Relaxed structures from a DFT study of Mg on Zr's site in PbZrO3 (Pbam)

They can include metastable forms and reference structures, such as a clean host or a free molecule. Learned potentials proposed many of the starting structures, and made any amorphous part.

A periodic cell (1 Mg, 48 O, 16 Pb and 15 Zr atoms, charge -1, net moment 1 μB), relaxed in HSE06:
80
Lattice="-5.9157 0 8.2202 5.9157 0 8.2202 0 11.8259 0" pbc="T T T"
O -0.197 9.016 1.836
O 0.2 2.746 1.9
Mg 1.362 4.457 2.005
Zr -1.41 7.357 2.051
O 0.137 6.098 2.222
O -0.034 11.783 2.373
Pb 1.637 7.279 3.812
Pb 1.113 1.66 3.863
O -1.347 1.771 4.101
O 1.618 4.082 4.12
Pb -1.841 4.489 4.083
O -1.579 7.706 4.115
O 1.278 10.024 4.109
Pb -1.108 10.395 4.085
O 3.146 5.71 5.776
O -2.891 5.875 5.794
O -0.055 11.769 5.917
O 0.059 5.95 6.03
O -2.969 11.819 5.995
O 3.021 11.765 6.031
Zr -1.545 1.462 6.143
Zr 1.553 10.369 6.127
Zr 4.362 1.469 6.182
Zr 1.391 4.435 6.169
Zr -1.398 7.369 6.172
Zr -4.373 10.366 6.174
O -3.184 8.699 6.272
O 0.138 2.855 6.405
O -2.828 3.049 6.4
O 2.774 8.722 6.409
O -0.172 8.978 6.436
O 3.034 2.97 6.517
Pb -1.136 10.291 8.124
O -1.226 1.198 8.228
O 4.729 1.156 8.213
Pb 1.198 1.581 8.161
Pb 4.11 4.379 8.165
O -4.146 4.784 8.2
O 1.784 4.782 8.207
O -1.822 7.111 8.221
O 4.143 7.092 8.205
Pb -4.223 7.292 8.22
Pb 1.785 7.52 8.215
Pb 4.732 10.241 8.237
O -4.712 10.623 8.211
O 1.184 10.655 8.225
Pb -4.757 1.665 8.279
Pb -1.882 4.354 8.276
O 0.204 2.824 10.034
O 3.122 3.072 10.011
O 2.772 8.778 10.04
O -0.202 9.034 10.013
O -2.754 3.09 10.132
Zr -1.526 1.438 10.242
Zr 4.35 1.479 10.249
O -3.22 8.641 10.181
Zr 1.405 4.464 10.269
Zr -1.386 7.401 10.28
Zr -4.379 10.35 10.267
Zr 1.528 10.364 10.281
O -2.98 0.016 10.417
O 2.906 0.029 10.443
O 0.007 5.919 10.368
O 3.02 5.872 10.613
O -0.019 0.046 10.715
O -2.888 5.86 10.676
Pb -2.105 4.322 12.104
Pb 1.173 1.446 12.305
O -1.38 2.009 12.347
O 1.649 4.127 12.32
O -1.487 7.729 12.318
O 1.29 9.996 12.327
Pb -1.129 10.298 12.41
Pb 1.839 7.433 12.451
O 0.011 0.053 13.959
O 0.158 6.066 14.306
Zr -1.436 7.359 14.325
Zr 1.407 4.45 14.384
O -0.242 9.06 14.57
O 0.112 2.899 14.676

A periodic cell (1 Mg, 48 O, 16 Pb and 15 Zr atoms, charge -2), relaxed in HSE06:
80
Lattice="-5.9157 0 8.2202 5.9157 0 8.2202 0 11.8259 0" pbc="T T T"
O -0.172 8.992 1.807
O 0.211 2.741 1.919
Mg 1.396 4.458 2.03
Zr -1.394 7.358 2.059
O 0.076 6.044 2.242
O -0.038 11.781 2.385
Pb 1.133 1.73 3.865
Pb 1.663 7.147 3.894
O -1.332 1.771 4.107
O 1.633 4.147 4.128
Pb -1.824 4.494 4.092
O -1.621 7.716 4.119
O 1.296 10.02 4.114
Pb -1.097 10.442 4.103
O -2.936 5.888 5.783
O 2.949 5.925 5.85
O -0.062 11.746 5.901
O -2.965 -0.001 6.012
O -0.007 5.907 6.003
Zr 1.555 10.37 6.131
O 2.987 11.802 6.076
Zr -1.53 1.46 6.15
Zr 4.367 1.464 6.162
Zr 1.414 4.459 6.155
Zr -1.417 7.374 6.179
Zr -4.356 10.356 6.194
O -3.156 8.712 6.315
O 0.183 2.823 6.379
O -2.795 3.054 6.396
O 3.113 3.052 6.432
O -0.146 8.947 6.448
O 2.819 8.791 6.465
O -1.188 1.195 8.229
O 4.735 1.2 8.221
Pb 1.172 1.571 8.184
Pb 4.117 4.374 8.206
O -4.156 4.722 8.195
O 1.783 4.729 8.228
O -1.791 7.098 8.217
O 4.16 7.076 8.225
Pb 1.811 7.497 8.193
Pb -1.128 10.282 8.167
Pb 4.75 10.252 8.208
O -4.708 10.637 8.219
O 1.19 10.668 8.226
Pb -4.746 1.663 8.282
Pb -1.89 4.338 8.293
Pb -4.167 7.278 8.33
O 3.143 3.082 10.034
O 2.767 8.754 10.041
O -0.181 9.011 10.013
O 0.206 2.811 10.069
O -2.739 3.067 10.128
O -3.161 8.713 10.104
Zr -1.531 1.423 10.282
Zr 4.363 1.467 10.26
Zr 1.408 4.455 10.283
Zr -1.398 7.389 10.286
Zr -4.374 10.348 10.281
Zr 1.54 10.365 10.275
O -2.986 0.013 10.389
O 2.938 0.006 10.419
O 0.003 5.909 10.37
O -2.95 5.94 10.587
O 2.99 5.886 10.636
O 0.002 11.817 10.657
Pb -1.949 4.387 12.13
Pb 1.122 1.452 12.348
O -1.332 1.787 12.339
O 1.645 4.098 12.323
O -1.527 7.705 12.32
O 1.307 10 12.332
Pb 1.861 7.435 12.393
Pb -1.096 10.311 12.398
O 0.007 11.822 14.015
O 0.052 5.97 14.307
Zr -1.448 7.357 14.341
Zr 1.404 4.456 14.381
O 0.167 2.838 14.606
O -0.213 9.03 14.587

A periodic cell (1 Mg, 48 O, 16 Pb and 15 Zr atoms, charge -1, net moment 1 μB), relaxed in HSE06:
80
Lattice="-5.9157 0 8.2202 5.9157 0 8.2202 0 11.8259 0" pbc="T T T"
O -0.185 9.005 1.822
O 0.193 2.732 1.906
Mg 1.36 4.442 2.014
Zr -1.385 7.341 2.059
O 0.131 6.08 2.233
O -0.029 11.771 2.374
Pb 1.112 1.661 3.876
Pb 1.674 7.231 3.872
O -1.333 1.759 4.111
O 1.608 4.061 4.13
Pb -1.835 4.481 4.122
O -1.591 7.706 4.123
O 1.29 10.014 4.114
Pb -1.102 10.413 4.084
O 3.076 5.774 5.725
O -2.916 5.888 5.798
O -0.071 11.736 5.924
O -2.986 0.012 6.011
O 0.031 5.918 6.026
O 2.997 11.796 6.04
Zr 1.56 10.365 6.133
Zr -1.541 1.455 6.152
Zr 4.368 1.466 6.196
Zr 1.394 4.434 6.189
Zr -1.404 7.368 6.182
Zr -4.365 10.358 6.183
O -3.149 8.722 6.313
O 0.171 2.824 6.397
O -2.793 3.064 6.388
O 2.793 8.737 6.426
O 3.086 3.023 6.468
O -0.146 8.949 6.458
Pb -1.131 10.291 8.124
O -1.207 1.197 8.237
O 4.724 1.177 8.221
Pb 1.19 1.568 8.19
Pb 4.127 4.376 8.205
O -4.14 4.757 8.205
O 1.795 4.762 8.216
O -1.811 7.085 8.235
O 4.15 7.074 8.211
Pb -4.193 7.311 8.233
Pb 1.798 7.516 8.232
Pb 4.751 10.24 8.241
O -4.703 10.622 8.221
O 1.194 10.667 8.233
Pb -4.746 1.656 8.295
Pb -1.879 4.364 8.299
O 0.204 2.827 10.04
O 3.128 3.07 10.023
O -0.196 9.03 10.018
O -2.755 3.069 10.145
O 2.763 8.761 10.058
O -3.211 8.632 10.155
Zr -1.519 1.43 10.256
Zr 4.356 1.47 10.264
Zr 1.412 4.458 10.285
Zr -1.37 7.397 10.294
Zr -4.366 10.346 10.277
Zr 1.534 10.37 10.289
O 2.927 0.009 10.435
O 0.041 5.936 10.372
O -2.957 11.822 10.422
O 3.019 5.872 10.629
O -0.006 0.038 10.72
O -2.864 5.838 10.702
Pb -2.114 4.301 12.143
O -1.355 2.011 12.35
O 1.642 4.117 12.326
O -1.504 7.739 12.32
O 1.297 9.99 12.337
Pb 1.16 1.469 12.356
Pb 1.866 7.425 12.387
Pb -1.122 10.306 12.396
O -0.006 0.031 13.968
O 0.095 6.001 14.314
Zr -1.428 7.359 14.328
Zr 1.406 4.455 14.394
O -0.213 9.03 14.597
O 0.16 2.856 14.657

A periodic cell (1 Mg, 48 O, 16 Pb and 15 Zr atoms), relaxed in DD-RSH-CAM:
80
Lattice="-5.9157 0 8.2202 5.9157 0 8.2202 0 11.8259 0" pbc="T T T"
O 0.21 2.748 1.932
O -0.16 8.956 1.898
Mg 1.301 4.504 1.982
Zr -1.463 7.34 2.055
O 0.028 6.048 2.283
O -0.073 11.737 2.275
Pb 1.483 7.256 3.748
Pb 1.134 1.733 3.86
Pb -1.883 4.411 4.016
O -1.323 1.722 4.111
O 1.677 4.042 4.11
O -1.603 7.683 4.139
O 1.275 10.126 4.121
Pb -1.056 10.312 4.129
O 3.361 5.547 5.529
O -2.862 5.894 5.9
O 3.03 0.003 6.034
O 0.179 5.969 6.02
O -2.937 11.81 6.05
Zr -1.538 1.447 6.149
Zr 1.608 10.415 6.133
O -0.039 11.767 6.064
Zr 4.405 1.529 6.18
Zr 1.457 4.386 6.164
Zr -1.319 7.299 6.176
Zr -4.372 10.434 6.19
O 0.187 2.859 6.342
O -3.207 8.699 6.289
O -2.797 3.057 6.365
O 2.78 8.725 6.397
O -0.179 8.989 6.375
O 3.009 2.958 6.633
Pb 1.218 1.579 8.104
Pb -4.119 7.366 8.126
Pb -1.075 10.231 8.079
O 4.706 1.274 8.225
Pb -1.881 4.333 8.195
O -4.124 4.701 8.208
O 1.717 4.728 8.248
O 4.127 7.132 8.187
O -1.74 7.164 8.243
Pb 1.821 7.646 8.211
O -4.681 10.539 8.233
O 1.225 10.55 8.241
O -1.244 1.355 8.261
Pb -4.791 1.74 8.279
Pb 4.067 4.301 8.293
Pb 4.806 10.194 8.307
O -0.148 8.946 10.043
O 0.331 2.715 10.137
O 3.146 3.089 10.128
O 2.808 8.83 10.057
Zr -1.493 1.447 10.24
O -2.625 3.213 10.169
O -3.154 8.686 10.216
Zr 4.362 1.417 10.27
Zr 1.348 4.471 10.307
Zr -1.461 7.44 10.344
Zr -4.344 10.402 10.289
Zr 1.51 10.357 10.315
O -2.997 0.097 10.427
O 2.83 0.083 10.452
O 2.923 5.888 10.565
O -0.061 0.043 10.748
O -0.385 5.534 10.725
O -3.021 5.931 10.715
Pb -2.098 4.408 11.93
Pb 1.251 1.515 12.154
O 1.683 4.132 12.343
O -1.433 7.77 12.343
O -1.414 2.343 12.381
O 1.29 10.018 12.359
Pb -1.118 10.277 12.492
Pb 1.852 7.5 12.581
O 0 0.079 14.006
O 0.234 6.12 14.347
Zr -1.388 7.346 14.32
Zr 1.422 4.465 14.409
O -0.229 9.046 14.573
O 0.116 2.946 14.719

A periodic cell (1 Mg, 48 O, 16 Pb and 15 Zr atoms, charge -1, net moment 1 μB), relaxed in DD-RSH-CAM:
80
Lattice="-5.9157 0 8.2202 5.9157 0 8.2202 0 11.8259 0" pbc="T T T"
O 0.194 2.755 1.925
O -0.219 9.021 1.896
Mg 1.323 4.483 2.002
Zr -1.399 7.319 2.061
O 0.154 6.118 2.226
O -0.021 11.779 2.319
Pb 1.099 1.711 3.844
Pb 1.666 7.296 3.76
O -1.31 1.732 4.101
O 1.624 4.076 4.124
Pb -1.905 4.431 4.106
O -1.626 7.683 4.123
O 1.272 10.065 4.105
Pb -1.075 10.334 4.051
O 3.085 5.756 5.816
O -2.925 5.902 5.849
O -2.969 0.001 6.035
O -0.061 11.75 5.998
Zr -1.538 1.444 6.135
O 0.027 5.92 6.055
Zr 1.566 10.391 6.127
O 3.009 11.789 6.054
Zr 4.364 1.458 6.192
Zr 1.401 4.462 6.168
Zr -1.387 7.34 6.17
Zr -4.373 10.406 6.173
O -2.786 3.072 6.346
O -3.208 8.707 6.261
O 0.173 2.844 6.377
O 2.781 8.758 6.402
O -0.181 8.964 6.394
O 3.067 2.993 6.484
Pb -1.089 10.249 8.085
O -1.231 1.301 8.232
O 4.72 1.255 8.22
Pb 1.158 1.663 8.156
Pb 4.062 4.311 8.185
O -4.157 4.674 8.204
O 1.763 4.667 8.218
O -1.811 7.199 8.227
O 4.179 7.212 8.208
Pb -4.143 7.402 8.186
Pb 1.849 7.61 8.216
Pb 4.762 10.14 8.232
O -4.701 10.498 8.21
O 1.205 10.548 8.225
Pb -4.792 1.749 8.283
Pb -1.92 4.289 8.257
O -0.214 9.036 10.048
O 0.21 2.841 10.082
O 3.132 3.056 10.06
O 2.752 8.775 10.076
Zr -1.529 1.401 10.237
O -2.74 3.068 10.154
O -3.258 8.611 10.188
Zr 4.338 1.443 10.26
Zr 1.404 4.487 10.271
O 0.022 5.934 10.347
Zr -1.353 7.394 10.283
Zr -4.379 10.378 10.263
Zr 1.527 10.384 10.283
O 2.927 0 10.418
O -2.966 11.819 10.38
O 3.04 5.846 10.559
O 0.003 0.062 10.682
O -2.863 5.839 10.689
Pb -2.13 4.269 12.062
Pb 1.101 1.524 12.291
O -1.357 2.009 12.345
O 1.655 4.159 12.324
O -1.529 7.722 12.31
O 1.287 10.015 12.332
Pb -1.11 10.225 12.438
Pb 1.87 7.509 12.469
O 0.007 0.045 13.99
O 0.104 6.029 14.311
Zr -1.452 7.326 14.313
Zr 1.391 4.479 14.398
O -0.244 9.045 14.523
O 0.145 2.885 14.632

A periodic cell (1 Mg, 48 O, 16 Pb and 15 Zr atoms, charge -2), relaxed in DD-RSH-CAM:
80
Lattice="-5.9157 0 8.2202 5.9157 0 8.2202 0 11.8259 0" pbc="T T T"
O -0.217 9.018 1.927
O 0.216 2.777 1.967
Mg 1.345 4.507 2.016
Zr -1.427 7.341 2.065
O 0.123 6.109 2.229
O -0.017 11.782 2.307
Pb 1.652 7.238 3.696
Pb 1.137 1.828 3.869
Pb -1.054 10.41 4.039
O -1.291 1.707 4.106
O 1.642 4.173 4.123
O -1.665 7.665 4.134
O 1.285 10.1 4.113
Pb -1.901 4.441 4.152
O -2.957 5.888 5.866
O -0.091 11.702 6.014
O -2.96 0.012 6.06
Zr -1.512 1.451 6.147
Zr 1.419 4.489 6.141
O -0.044 5.865 6.068
O 2.953 5.906 6.064
Zr 1.575 10.396 6.127
O 2.996 11.803 6.096
Zr 4.363 1.453 6.167
Zr -1.386 7.346 6.174
Zr -4.35 10.416 6.192
O 0.208 2.805 6.327
O -2.752 3.072 6.326
O -3.19 8.701 6.266
O 3.113 3.026 6.427
O 2.83 8.815 6.443
O -0.14 8.924 6.415
Pb -1.056 10.271 8.097
O -1.197 1.321 8.232
O 4.744 1.335 8.221
Pb 1.154 1.695 8.182
Pb 4.029 4.297 8.2
O -4.208 4.519 8.203
O 1.725 4.548 8.24
O -1.803 7.217 8.215
O 4.213 7.272 8.232
Pb -4.111 7.455 8.238
Pb 1.862 7.579 8.159
Pb 4.771 10.123 8.216
O -4.683 10.439 8.219
O 1.219 10.543 8.224
Pb -4.775 1.796 8.297
Pb -1.944 4.265 8.277
O 0.209 2.822 10.142
O 3.132 3.043 10.074
O 2.748 8.745 10.091
O -0.2 9.008 10.058
O -2.711 3.048 10.192
O -3.251 8.646 10.168
Zr -1.509 1.375 10.282
Zr 4.355 1.444 10.261
Zr 1.403 4.476 10.289
O -0.016 5.896 10.347
Zr -1.371 7.379 10.274
Zr -4.375 10.396 10.281
Zr 1.539 10.383 10.274
O -2.96 11.812 10.347
O 2.98 11.794 10.393
O 3.028 5.833 10.537
O -2.941 5.91 10.545
O 0.033 0.005 10.598
Pb -1.966 4.353 12.014
O -1.305 1.736 12.343
O 1.671 4.131 12.332
O -1.542 7.658 12.315
O 1.312 10.016 12.34
Pb 1.074 1.547 12.362
Pb 1.871 7.543 12.467
Pb -1.063 10.236 12.469
O 0.009 11.801 14.067
O 0.039 5.963 14.326
Zr -1.46 7.318 14.326
Zr 1.38 4.483 14.393
O 0.195 2.815 14.529
O -0.227 9.027 14.504

A periodic cell (1 Mg, 48 O, 16 Pb and 15 Zr atoms, charge -1, net moment 1 μB), relaxed in DD-RSH-CAM:
80
Lattice="-5.9157 0 8.2202 5.9157 0 8.2202 0 11.8259 0" pbc="T T T"
O 0.201 2.743 1.945
O -0.216 9.016 1.939
Mg 1.303 4.465 1.997
Zr -1.394 7.31 2.069
O 0.15 6.099 2.263
O -0.008 11.765 2.311
Pb 1.116 1.719 3.846
Pb 1.67 7.26 3.763
Pb -1.062 10.348 4.019
O -1.294 1.697 4.106
O 1.649 4.064 4.133
O -1.638 7.676 4.136
O 1.298 10.088 4.114
Pb -1.905 4.443 4.172
O 3.046 5.794 5.86
O -2.927 5.882 5.868
O 0.001 5.887 6.046
O -2.976 0.012 6.055
Zr -1.52 1.44 6.139
Zr 1.584 10.386 6.131
O -0.08 11.708 6.052
O 3.018 11.794 6.064
Zr 4.367 1.462 6.214
Zr 1.424 4.469 6.173
Zr -1.373 7.338 6.177
Zr -4.367 10.411 6.176
O -2.761 3.068 6.319
O -3.185 8.711 6.296
O 0.187 2.824 6.38
O 2.807 8.775 6.429
O -0.151 8.938 6.399
O 3.078 2.992 6.516
Pb -1.07 10.309 8.029
O -1.221 1.273 8.236
O 4.744 1.253 8.224
Pb 1.179 1.671 8.165
Pb -1.936 4.301 8.246
Pb 4.049 4.323 8.235
O -4.191 4.576 8.207
O 1.762 4.672 8.229
O -1.806 7.171 8.231
O 4.182 7.215 8.23
Pb -4.118 7.497 8.162
Pb 1.842 7.593 8.232
O -4.69 10.451 8.22
O 1.218 10.55 8.239
Pb -4.767 1.765 8.294
Pb 4.766 10.136 8.251
O 3.117 3.03 10.038
O 0.196 2.852 10.071
O 2.748 8.755 10.102
O -0.2 9.03 10.075
Zr -1.499 1.393 10.237
O -2.733 3.048 10.168
O -3.25 8.602 10.175
Zr 4.343 1.443 10.261
Zr 1.397 4.483 10.289
Zr -1.348 7.415 10.281
Zr -4.353 10.382 10.278
Zr 1.526 10.383 10.294
O 0.022 5.941 10.363
O -2.945 11.819 10.383
O 2.963 11.796 10.423
O 3.04 5.843 10.563
O 0.028 0.064 10.695
O -2.866 5.826 10.683
Pb -2.103 4.233 12.018
O 1.66 4.149 12.332
O -1.528 7.718 12.316
O 1.306 10.002 12.347
Pb 1.114 1.524 12.366
O -1.356 1.999 12.354
Pb 1.882 7.522 12.431
Pb -1.099 10.214 12.467
O 0.015 0.041 13.999
O 0.071 6 14.316
Zr -1.465 7.313 14.321
Zr 1.371 4.49 14.405
O -0.245 9.045 14.518
O 0.168 2.846 14.6

A periodic cell (48 O, 16 Pb and 16 Zr atoms), relaxed in DD-RSH-CAM:
80
Lattice="-5.9157 0 8.2202 5.9157 0 8.2202 0 11.8259 0" pbc="T T T"
O 0.234 2.807 1.922
O -0.232 9.027 1.939
Zr 1.405 4.5 2.047
Zr -1.432 7.346 2.065
O 0.025 5.944 2.173
O 0.001 11.807 2.345
Pb 1.081 1.631 4.028
Pb 1.879 7.489 4.006
Pb -1.074 10.302 4.005
O -1.29 1.746 4.105
O 1.657 4.123 4.108
O -1.657 7.685 4.123
O 1.313 10.066 4.107
Pb -1.896 4.434 4.152
O -2.941 5.889 5.856
O 2.969 5.902 5.9
O -0.021 11.792 5.974
O -2.957 0.002 6.085
Zr -1.537 1.433 6.148
O -0.019 5.898 6.063
Zr 1.563 10.417 6.143
O 3.004 11.809 6.061
Zr 4.364 1.455 6.162
Zr 1.416 4.495 6.156
Zr -1.394 7.353 6.168
Zr -4.358 10.406 6.165
O 0.197 2.834 6.338
O -2.756 3.088 6.34
O -3.189 8.708 6.307
O 3.142 3.064 6.381
O 2.77 8.76 6.357
O -0.177 8.969 6.379
Pb -1.087 10.252 8.129
O -1.206 1.337 8.225
O 4.74 1.289 8.223
Pb -4.786 1.648 8.207
Pb 1.132 1.672 8.199
Pb -1.817 4.26 8.197
Pb 4.051 4.281 8.221
O -4.155 4.609 8.226
O 1.744 4.602 8.221
O -1.79 7.212 8.223
O 4.186 7.27 8.218
Pb -4.092 7.549 8.217
Pb 1.833 7.603 8.194
Pb 4.768 10.159 8.229
O -4.713 10.469 8.219
O 1.219 10.504 8.226
O 0.2 2.847 10.103
O -2.727 3.117 10.142
O 3.146 3.058 10.066
O -3.196 8.705 10.146
O 2.757 8.743 10.108
O -0.193 9.002 10.092
Zr -1.53 1.443 10.28
Zr 4.349 1.435 10.269
Zr 1.408 4.49 10.286
Zr -1.382 7.38 10.26
Zr -4.347 10.412 10.273
Zr 1.533 10.385 10.28
O -2.958 0.021 10.366
O -0.021 5.906 10.381
O 2.984 11.794 10.402
O 0.029 0.031 10.594
O -2.958 5.915 10.607
O 2.992 5.878 10.559
Pb -1.873 4.395 12.237
Pb 1.082 1.51 12.316
O -1.295 1.798 12.338
O 1.649 4.147 12.333
O -1.653 7.698 12.317
O 1.318 10.033 12.337
Pb 1.874 7.51 12.411
Pb -1.08 10.265 12.414
O 0.026 0.014 14.063
O 0.032 5.949 14.284
Zr 1.396 4.477 14.378
Zr -1.426 7.336 14.369
O -0.229 9.03 14.504
O 0.194 2.837 14.588

A periodic cell (1 Mg, 48 O, 16 Pb and 15 Zr atoms, charge -1, net moment 1 μB), relaxed in HSE06:
80
Lattice="-5.9157 0 8.2202 5.9157 0 8.2202 0 11.8259 0" pbc="T T T"
O 0.196 2.746 1.913
O -0.203 9.015 1.874
Mg 1.353 4.462 2.003
Zr -1.404 7.339 2.058
O 0.138 6.093 2.251
O -0.015 11.772 2.358
Pb 1.131 1.685 3.846
Pb 1.645 7.244 3.811
Pb -1.104 10.392 4.034
O -1.317 1.732 4.109
O 1.624 4.073 4.128
Pb -1.848 4.484 4.144
O -1.613 7.698 4.127
O 1.297 10.035 4.111
O 3.083 5.765 5.787
O -2.909 5.872 5.815
O -2.984 0.011 6.023
O 0.019 5.902 6.022
O -0.085 11.706 5.99
O 3.015 11.784 6.047
Zr -1.53 1.462 6.149
Zr 1.568 10.363 6.126
Zr 4.372 1.469 6.199
Zr 1.409 4.443 6.181
Zr -1.397 7.365 6.181
Zr -4.37 10.373 6.184
O -3.164 8.708 6.312
O 0.175 2.821 6.403
O -2.794 3.06 6.374
O 2.796 8.74 6.434
O 3.065 2.99 6.512
O -0.135 8.932 6.454
Pb -1.113 10.345 8.054
O -1.22 1.2 8.24
O 4.739 1.162 8.224
Pb 1.218 1.599 8.173
Pb 4.102 4.385 8.213
O -4.148 4.734 8.211
O 1.781 4.755 8.22
O -1.816 7.084 8.232
O 4.163 7.1 8.219
Pb -4.182 7.351 8.204
Pb 1.794 7.529 8.227
Pb 4.736 10.226 8.245
O -4.707 10.583 8.224
O 1.21 10.636 8.237
Pb -4.744 1.68 8.29
Pb -1.884 4.367 8.278
O 0.195 2.837 10.03
O 3.112 3.042 10.008
O -0.195 9.037 10.038
O 2.755 8.752 10.072
Zr -1.499 1.425 10.248
O -2.745 3.08 10.156
O -3.228 8.617 10.162
Zr 4.352 1.464 10.26
Zr 1.405 4.462 10.29
Zr -1.37 7.412 10.282
Zr -4.358 10.359 10.275
Zr 1.522 10.368 10.288
O 0.023 5.931 10.366
O -2.946 11.821 10.413
O 2.95 11.812 10.454
O 3.033 5.847 10.613
O 0.011 0.053 10.729
O -2.875 5.844 10.686
Pb -2.101 4.289 12.086
O 1.638 4.117 12.329
O -1.5 7.729 12.318
O 1.304 9.978 12.345
Pb 1.176 1.458 12.362
O -1.355 2.023 12.355
Pb 1.849 7.454 12.415
Pb -1.128 10.272 12.425
O 0.013 0.042 13.969
O 0.109 6.023 14.319
Zr -1.451 7.345 14.328
Zr 1.401 4.463 14.398
O -0.232 9.048 14.573
O 0.154 2.862 14.662

A periodic cell (1 Mg, 48 O, 16 Pb and 15 Zr atoms, charge -2), relaxed in HSE06:
80
Lattice="-5.9157 0 8.2202 5.9157 0 8.2202 0 11.8259 0" pbc="T T T"
O 0.213 2.763 1.928
O -0.2 9.013 1.866
Mg 1.387 4.485 2.022
Zr -1.421 7.357 2.058
O 0.107 6.086 2.251
O -0.018 11.78 2.361
Pb 1.633 7.21 3.765
Pb 1.148 1.774 3.859
Pb -1.1 10.441 4.045
O -1.311 1.738 4.107
O 1.634 4.154 4.124
Pb -1.848 4.488 4.131
O -1.643 7.705 4.127
O 1.295 10.04 4.112
O -2.939 5.878 5.808
O -2.964 0.004 6.035
O -0.034 5.878 6.024
O 2.967 5.895 5.954
O -0.09 11.703 5.955
Zr 1.416 4.469 6.146
Zr 1.559 10.375 6.124
O 2.996 11.796 6.074
Zr -1.519 1.468 6.151
Zr 4.366 1.468 6.167
Zr -1.404 7.373 6.176
Zr -4.359 10.38 6.195
O -3.179 8.691 6.303
O 0.195 2.805 6.367
O 3.102 3.028 6.449
O -2.779 3.064 6.376
O 2.824 8.795 6.467
O -0.122 8.918 6.462
Pb -1.105 10.329 8.109
O -1.185 1.211 8.233
O 4.751 1.202 8.221
Pb 1.197 1.612 8.184
Pb 4.079 4.389 8.191
O -4.169 4.686 8.203
O 1.753 4.679 8.235
O -1.812 7.107 8.214
O 4.184 7.124 8.23
Pb 1.807 7.512 8.162
Pb 4.739 10.221 8.213
O -4.698 10.576 8.223
O 1.203 10.652 8.227
Pb -4.748 1.698 8.286
Pb -1.898 4.35 8.293
Pb -4.171 7.335 8.263
O 3.126 3.05 10.027
O 2.758 8.743 10.048
O -0.188 9.014 10.018
O 0.204 2.812 10.091
O -3.214 8.661 10.144
O -2.733 3.066 10.157
Zr -1.514 1.418 10.281
Zr 4.359 1.468 10.255
Zr 1.408 4.463 10.288
Zr -1.393 7.395 10.274
Zr -4.371 10.367 10.278
Zr 1.535 10.364 10.271
O -0.015 5.895 10.361
O -2.958 11.817 10.377
O 2.971 11.803 10.424
O 3.013 5.849 10.602
O -2.941 5.919 10.579
O 0.019 11.822 10.659
Pb -1.948 4.389 12.08
Pb 1.119 1.488 12.348
O -1.316 1.779 12.344
O 1.651 4.101 12.329
O -1.521 7.687 12.318
O 1.317 9.985 12.336
Pb 1.841 7.484 12.443
Pb -1.094 10.296 12.422
O 0.014 11.811 14.021
O 0.064 5.984 14.313
Zr -1.46 7.35 14.333
Zr 1.398 4.462 14.391
O 0.174 2.83 14.598
O -0.218 9.032 14.567

A periodic cell (1 Mg, 48 O, 16 Pb and 15 Zr atoms, charge -2), relaxed in DD-RSH-CAM:
80
Lattice="-5.9157 0 8.2202 5.9157 0 8.2202 0 11.8259 0" pbc="T T T"
O 0.22 2.781 2.019
Mg 1.35 4.511 2.02
Zr -1.437 7.274 2.051
O -0.241 9.026 2.086
O 0.134 6.103 2.173
O -0.009 11.768 2.219
Pb 1.633 7.257 3.611
Pb -1.127 10.289 3.77
Pb 1.17 1.855 3.878
O -1.243 1.659 4.126
O 1.656 4.231 4.124
O -1.697 7.568 4.124
O 1.294 10.199 4.102
Pb -1.882 4.301 4.318
O -2.948 5.847 6.044
Zr 1.413 4.502 6.126
O -0.057 5.85 6.091
Zr 1.569 10.408 6.084
O 2.99 11.803 6.14
Zr -1.491 1.421 6.156
Zr 4.39 1.431 6.158
O 0.23 2.795 6.224
O -2.71 3.088 6.192
Zr -1.411 7.333 6.159
O -3.181 8.708 6.22
Zr -4.354 10.461 6.19
O -2.917 11.815 6.193
O 2.951 5.882 6.328
O -0.04 11.729 6.317
O 3.108 3.014 6.365
O 2.826 8.812 6.36
O -0.131 8.906 6.364
Pb -1.034 10.266 7.983
Pb 1.186 1.807 8.13
Pb 4.002 4.261 8.129
Pb -4.098 7.622 8.145
Pb 4.738 10.012 8.118
O 4.706 1.522 8.227
O -1.246 1.6 8.239
O -4.244 4.279 8.209
O 1.611 4.262 8.238
O -1.76 7.364 8.217
O 4.294 7.578 8.243
Pb 1.819 7.718 8.154
O -4.645 10.178 8.22
O 1.314 10.243 8.247
Pb -4.772 1.892 8.292
Pb -1.956 4.235 8.279
O 3.103 3.018 10.199
O -3.256 8.641 10.219
Zr -1.499 1.382 10.27
Zr 4.371 1.47 10.257
O 0.214 2.817 10.315
O -2.716 3.054 10.259
Zr 1.426 4.509 10.288
O -0.043 5.876 10.31
O 2.981 5.864 10.286
Zr -1.387 7.379 10.262
O 2.752 8.745 10.289
O -0.17 8.975 10.253
Zr -4.358 10.421 10.267
Zr 1.533 10.42 10.273
O -2.944 11.813 10.282
O 3.033 11.762 10.402
O 0.044 0.004 10.482
O -2.94 5.885 10.491
Pb -1.942 4.36 11.973
O -1.297 1.657 12.342
Pb 1.083 1.715 12.263
O 1.67 4.22 12.346
O -1.615 7.568 12.332
Pb 1.849 7.685 12.347
O 1.323 10.068 12.362
Pb -1.057 10.184 12.428
O -0.013 11.756 14.219
Zr -1.49 7.316 14.328
Zr 1.35 4.523 14.403
O -0.02 5.938 14.431
O -0.227 8.996 14.421
O 0.199 2.818 14.453
